Relaxed structures: AgGa2Se4

In AgGa2Se4, one Ag atom in 4 was replaced by Li, Mn or Au. All runs used one cell of 28 atoms, in which the atoms and the lattice relaxed.

AgGa2Se4 (P-42m), relaxed in r2SCAN+rVV10:
{"group": "P-42m", "cell": {"a": 5.284, "c": 6.238}, "sites": [["Ag", "1a", 0, 0, 0], ["Ga", "2f", 0, 0.5, 0.5], ["Se", "4n", 0.2723, 0.2723, 0.7425]]}

AgGa2Se4 (P-42m), relaxed in HSE06:
{"group": "P-42m", "cell": {"a": 5.302, "c": 6.408}, "sites": [["Ag", "1a", 0, 0, 0], ["Ga", "2f", 0, 0.5, 0.5], ["Se", "4n", 0.27, 0.27, 0.7365]]}

AgGa2Se4 (P-42m), relaxed in HISS:
{"group": "P-42m", "cell": {"a": 5.271, "c": 6.382}, "sites": [["Ag", "1a", 0, 0, 0], ["Ga", "2f", 0, 0.5, 0.5], ["Se", "4n", 0.2698, 0.2698, 0.7349]]}

Li substituting for Ag in AgGa2Se4 (P-42m), 1 in 4, relaxed in r2SCAN:
{"group": "I-42m", "cell": {"a": 10.6, "c": 12.627}, "sites": [["Ag", "2b", 0, 0, 0.5], ["Ag", "4c", 0, 0.5, 0], ["Ga", "16j", 0.0004, 0.2482, 0.7496], ["Li", "2a", 0, 0, 0], ["Se", "8i", 0.1291, 0.1291, 0.1312], ["Se", "8i", 0.1365, 0.1365, 0.6283], ["Se", "16j", 0.1353, 0.3646, 0.3693]]}

Li substituting for Ag in AgGa2Se4 (P-42m), 1 in 4, relaxed in PBEsol:
{"group": "I-42m", "cell": {"a": 10.501, "c": 12.419}, "sites": [["Ag", "2b", 0, 0, 0.5], ["Ag", "4c", 0, 0.5, 0], ["Ga", "16j", 0.001, 0.2484, 0.7485], ["Li", "2a", 0, 0, 0], ["Se", "8i", 0.1305, 0.1305, 0.1294], ["Se", "8i", 0.1392, 0.1392, 0.6238], ["Se", "16j", 0.1369, 0.3625, 0.8728]]}

Li substituting for Ag in AgGa2Se4 (P-42m), 1 in 4, relaxed in r2SCAN+rVV10:
{"group": "I-42m", "cell": {"a": 10.543, "c": 12.458}, "sites": [["Ag", "2b", 0, 0, 0.5], ["Ag", "4c", 0, 0.5, 0], ["Ga", "16j", 0.0005, 0.248, 0.7498], ["Li", "2a", 0, 0, 0], ["Se", "8i", 0.1298, 0.1298, 0.129], ["Se", "8i", 0.1378, 0.1378, 0.6266], ["Se", "16j", 0.1362, 0.3632, 0.3709]]}

Li substituting for Ag in AgGa2Se4 (P-42m), 1 in 4, relaxed in HSE06:
{"group": "I-42m", "cell": {"a": 10.577, "c": 12.803}, "sites": [["Ag", "2b", 0, 0, 0.5], ["Ag", "4c", 0, 0.5, 0], ["Ga", "16j", 0.0009, 0.2478, 0.749], ["Li", "2a", 0, 0, 0], ["Se", "8i", 0.1282, 0.1282, 0.1329], ["Se", "8i", 0.1371, 0.1371, 0.6289], ["Se", "16j", 0.1355, 0.3644, 0.868]]}

Mn substituting for Ag in AgGa2Se4 (P-42m), 1 in 4, spin-polarized, relaxed in r2SCAN:
{"group": "I-42m", "cell": {"a": 10.717, "c": 12.351}, "sites": [["Ag", "2b", 0, 0, 0.5], ["Ag", "4c", 0, 0.5, 0], ["Ga", "16j", 0.0026, 0.2495, 0.7519], ["Mn", "2a", 0, 0, 0], ["Se", "8i", 0.1314, 0.1314, 0.1247], ["Se", "8i", 0.1349, 0.1349, 0.6302], ["Se", "16j", 0.1334, 0.3616, 0.3702]]}

Mn substituting for Ag in AgGa2Se4 (P-42m), 1 in 4, spin-polarized, relaxed in PBEsol:
{"group": "I-42m", "cell": {"a": 10.635, "c": 12.052}, "sites": [["Ag", "2b", 0, 0, 0.5], ["Ag", "4c", 0, 0.5, 0], ["Ga", "16j", 0.0055, 0.25, 0.7489], ["Mn", "2a", 0, 0, 0], ["Se", "8i", 0.1279, 0.1279, 0.1237], ["Se", "8i", 0.1403, 0.1403, 0.6223], ["Se", "16j", 0.1359, 0.3597, 0.3742]]}

Mn substituting for Ag in AgGa2Se4 (P-42m), 1 in 4, spin-polarized, relaxed in r2SCAN+rVV10:
{"group": "I-42m", "cell": {"a": 10.661, "c": 12.21}, "sites": [["Ag", "2b", 0, 0, 0.5], ["Ag", "4c", 0, 0.5, 0], ["Ga", "16j", 0.0029, 0.2496, 0.7514], ["Mn", "2a", 0, 0, 0], ["Se", "8i", 0.132, 0.132, 0.1239], ["Se", "8i", 0.1364, 0.1364, 0.6282], ["Se", "16j", 0.1345, 0.3607, 0.3717]]}

Mn substituting for Ag in AgGa2Se4 (P-42m), 1 in 4, spin-polarized, relaxed in HSE06 (doubtful):
{"group": "I-42m", "cell": {"a": 10.736, "c": 12.536}, "sites": [["Ag", "2b", 0, 0, 0.5], ["Ag", "4c", 0, 0.5, 0], ["Ga", "16j", 0.0002, 0.2499, 0.7536], ["Mn", "2a", 0, 0, 0], ["Se", "8i", 0.1311, 0.1311, 0.6346], ["Se", "8i", 0.1343, 0.1343, 0.1246], ["Se", "16j", 0.1335, 0.3622, 0.3682]]}

Mn substituting for Ag in AgGa2Se4 (P-42m), 1 in 4, spin-polarized, relaxed in HISS (doubtful):
{"group": "I-42m", "cell": {"a": 10.685, "c": 12.559}, "sites": [["Ag", "2b", 0, 0, 0.5], ["Ag", "4c", 0, 0.5, 0], ["Ga", "16j", 0.006, 0.2533, 0.2401], ["Mn", "2a", 0, 0, 0], ["Se", "8i", 0.1204, 0.1204, 0.6456], ["Se", "8i", 0.14, 0.14, 0.1188], ["Se", "16j", 0.1323, 0.3621, 0.3669]]}

Au substituting for Ag in AgGa2Se4 (P-42m), 1 in 4, relaxed in r2SCAN:
{"group": "I-42m", "cell": {"a": 10.642, "c": 12.541}, "sites": [["Ag", "2b", 0, 0, 0.5], ["Ag", "4c", 0, 0.5, 0], ["Au", "2a", 0, 0, 0], ["Ga", "16j", 0.0015, 0.2503, 0.7499], ["Se", "8i", 0.1334, 0.1334, 0.1287], ["Se", "8i", 0.1364, 0.1364, 0.6294], ["Se", "16j", 0.1348, 0.3639, 0.3699]]}

Au substituting for Ag in AgGa2Se4 (P-42m), 1 in 4, relaxed in PBEsol:
{"group": "I-42m", "cell": {"a": 10.542, "c": 12.335}, "sites": [["Ag", "2b", 0, 0, 0.5], ["Ag", "4c", 0, 0.5, 0], ["Au", "2a", 0, 0, 0], ["Ga", "16j", 0.0011, 0.2503, 0.7496], ["Se", "8i", 0.1358, 0.1358, 0.1258], ["Se", "8i", 0.1381, 0.1381, 0.6259], ["Se", "16j", 0.137, 0.3625, 0.3734]]}

Au substituting for Ag in AgGa2Se4 (P-42m), 1 in 4, relaxed in r2SCAN+rVV10:
{"group": "I-42m", "cell": {"a": 10.581, "c": 12.396}, "sites": [["Ag", "2b", 0, 0, 0.5], ["Ag", "4c", 0, 0.5, 0], ["Au", "2a", 0, 0, 0], ["Ga", "16j", 0.0014, 0.2504, 0.7497], ["Se", "8i", 0.1347, 0.1347, 0.1274], ["Se", "8i", 0.1375, 0.1375, 0.6278], ["Se", "16j", 0.136, 0.363, 0.3716]]}

Au substituting for Ag in AgGa2Se4 (P-42m), 1 in 4, relaxed in HSE06:
{"group": "I-42m", "cell": {"a": 10.624, "c": 12.693}, "sites": [["Ag", "2b", 0, 0, 0.5], ["Ag", "4c", 0, 0.5, 0], ["Au", "2a", 0, 0, 0], ["Ga", "16j", 0.0021, 0.2505, 0.7496], ["Se", "8i", 0.1324, 0.1324, 0.1301], ["Se", "8i", 0.1372, 0.1372, 0.6301], ["Se", "16j", 0.1347, 0.3637, 0.3687]]}
